Computed properties of CsNbCl6 (R-3m)

CsNbCl6 was derived from CsSbCl6 (R-3m) by replacing Sb by Nb.

How was it computed?
We optimised the atoms and lattice with plane-wave HSE06 in VASP, keeping the symmetry. We then ran the hybrid PBE0 (VASP) on the result. For comparison we relaxed it with r2SCAN (VASP) and the machine-learned potential PET-MAD-S 1.6.

Computing times, on virtual CPUs of a shared Intel Xeon server
Method | k-points | One run
HSE06 (VASP) | 3×3×3 | 8.2 min on 4 CPUs
r2SCAN (VASP) | 4×4×4 | 3.2 min on 1 CPU
PBE0 (VASP) | 3×3×3 | 2.6 min on 8 CPUs
PET-MAD-S 1.6 | n/a | under 1 s on 1 CPU
One run is the wall time to compute the 8-atom cell from scratch, at fixed geometry with those k-points, plus any analysis of its bands, orbitals and charges, which differs between methods. Semilocal runs correct the energies, forces and stresses of HSE06 (VASP) for a coarse k-mesh, and a single run's time leaves them out.

A machine-learned potential finds that this structure, once disturbed, distorts and gains at least 11 meV per atom. PBE0 is a global hybrid on PBE. PBE0 typically makes a semiconductor's gap 0.5 eV too wide.

Where are the atoms?
The crystal is trigonal (R-3m). Its primitive cell in fractional coordinates:
a, b, c = 7.569, 7.569, 7.569 Å; α, β, γ = 55.24°, 55.24°, 55.24°
Cl 0.5872 0.1133 0.5872
Cl 0.4128 0.8867 0.4128
Cl 0.5872 0.5872 0.1133
Cl 0.4128 0.4128 0.8867
Cl 0.1133 0.5872 0.5872
Cl 0.8867 0.4128 0.4128
Nb 0.5 0.5 0.5
Cs 0 0 0

Nb has 6 Cl at 2.35 Å.

What is known of its stability?
At 0 K, PBEsol in the program VASP finds it unstable, with imaginary vibration at the zone centre (down to 28i cm⁻¹).

What does the calculation predict?
Property | Method and value
Band gap (eV) | HSE06 gives 3.33, r2SCAN gives 2.36, PBE0 gives 4.06
Formation energy (eV/atom) | HSE06 gives −1.601, r2SCAN gives −1.750, PET-MAD-S 1.6 gives −1.759
Volume per atom (Å³) | HSE06 gives 34.08, r2SCAN gives 32.22, PET-MAD-S 1.6 gives 32.01
Harmonic-mean electron mass (m_e) | r2SCAN gives 1.194
Highest TO phonon at Γ (cm⁻¹) | PET-MAD-S 1.6 gives 363

In HSE06 the gap is indirect; the conduction edge is mainly Nb d.